Computed properties of C38H52N2O2 (P-1)

This crystal was derived from C38H52N2S2 (P-1) by replacing S by O. The last HSE06+D3 run on this cell left a force of 0.06 eV/Å, so it isn't at rest in the electronic state that this run found.

The geometry is from HSE06+D3 (VASP, 520 eV cutoff) under symmetry constraints. Values from r2SCAN+D3(BJ) (our DFT code) follow a separate relaxation.

Computing times, on virtual CPUs of a shared AMD EPYC server
Method | k-points | One run
HSE06+D3 (VASP) | 2×1×1 | not given
r2SCAN+D3(BJ) (our DFT code) | 4×2×2 | 94 s on 2 CPUs
r2SCAN+D4 (our DFT code) | 4×2×2 | 52 s on 2 CPUs
HISS (our DFT code) | 2×1×1 | 44 s on 2 CPUs
One run is the wall time to compute the 94-atom cell from scratch, at fixed geometry with those k-points, plus any analysis of its bands, orbitals and charges, which differs between methods. Semilocal runs correct the energies, forces and stresses of HSE06+D3 (VASP) for a coarse k-mesh, and a single run's time leaves them out.

The formation energy's elemental references include diamond-cubic C. HSE06+D3 (VASP): In tests on layered crystals, this functional mostly had a layer's own lattice within 1%, but put the layers 2 to 3% too far apart. The HSE06+D3 k-mesh is coarse, which can put its gap about 0.1 eV off.

The crystal is triclinic (P-1). Its primitive cell in extended XYZ format, in Å:
94
Lattice="6.1826 -0.0045 -0.0385 -2.1154 11.1911 0.1384 -0.4831 -1.1819 11.5733" pbc="T T T"
H -0.319 7.304 3.536
H 3.904 2.7 8.137
H 3.532 5.497 10.563
H 0.052 4.508 1.11
H -0.838 7.397 1.286
H 4.422 2.607 10.387
H 2.242 5.903 6.431
H 1.342 4.102 5.242
H 0.014 7.46 5.955
H 3.57 2.544 5.718
H 4.177 5.715 8.267
H -0.593 4.29 3.406
H 3.521 7.329 8.299
H 0.063 2.676 3.374
H -0.35 8.274 8.064
H 3.934 1.731 3.609
H 0.306 6.647 8.107
H 3.278 3.358 3.566
H -0.53 6.332 10.402
H 4.114 3.672 1.271
H -1.324 7.895 10.363
H 4.908 2.11 1.31
H 1.681 7.434 10.105
H 1.903 2.571 1.568
H 0.901 8.999 10.042
H 2.684 1.006 1.631
H 0.538 9.833 0.81
H 3.046 0.172 10.863
H 1.361 8.286 0.863
H 2.223 1.719 10.81
H 3.539 9.428 0.453
H 0.045 0.577 11.221
H 2.73 10.975 0.43
H 0.854 -0.971 11.243
H 2.031 10.681 2.785
H 1.553 -0.676 8.888
H 2.721 9.074 2.82
H 0.863 0.931 8.854
H 0.258 0.434 2.202
H 3.326 9.571 9.471
H -1.194 10.012 2.458
H 4.778 -0.007 9.215
H 5.609 0.24 4.521
H -2.025 9.765 7.152
H -1.988 9.838 4.803
H 5.572 0.166 6.87
H 1.715 1.221 4.167
H 1.869 8.783 7.506
H 2.418 -0.387 4.321
H 1.166 10.392 7.352
H 1.623 0.364 5.704
H 1.961 9.64 5.969
C 2.571 5.888 0.411
C 1.013 4.117 11.262
C -1.121 7.024 4.207
C 4.705 2.981 7.466
C 3.231 5.334 11.582
C 0.354 4.671 0.091
C 4.4 6.879 1.188
C -0.816 3.126 10.486
C 3.638 6.457 2.242
C -0.054 3.547 9.431
C 3.843 6.552 3.675
C -0.258 3.453 7.998
C 3.058 6.245 5.798
C 0.526 3.759 5.875
C 4.231 6.705 6.397
C -0.646 3.3 5.276
C -0.934 7.103 5.574
C 4.518 2.902 6.1
C 4.347 6.732 7.895
C -0.763 3.273 3.778
C -0.52 7.27 8.468
C 4.104 2.734 3.205
C -0.457 7.341 9.984
C 4.041 2.663 1.69
C 0.818 7.998 10.48
C 2.766 2.007 1.193
C 1.405 9.287 0.419
C 2.179 0.718 11.255
C 2.683 9.972 0.867
C 0.901 0.033 10.806
C 2.841 10.068 2.373
C 0.744 -0.063 9.3
C -2.002 10.655 2.83
C 5.586 -0.65 8.844
C 0.252 -0.374 4.192
C 3.332 10.379 7.481
C 1.573 0.238 4.621
C 2.011 9.767 7.052
N 2.853 6.164 4.49
N 0.731 3.841 7.183
O 2.51 5.852 1.771
O 1.074 4.153 9.902

Property | Method and value
Band gap (eV) | HSE06+D3 gives 2.76, r2SCAN+D3(BJ) gives 2.09
Formation energy (eV/atom) | r2SCAN+D3(BJ) gives −0.165
Volume per atom (Å³) | HSE06+D3 gives 8.53, r2SCAN+D3(BJ) gives 8.41
Harmonic-mean electron mass (m_e) | r2SCAN+D3(BJ) gives 1.883

In HSE06+D3 the gap is indirect; the valence edge is mainly C p. The machine-learned potential MACE-MPA-0+D3(BJ) has no result, as it relaxes the crystal to another structure.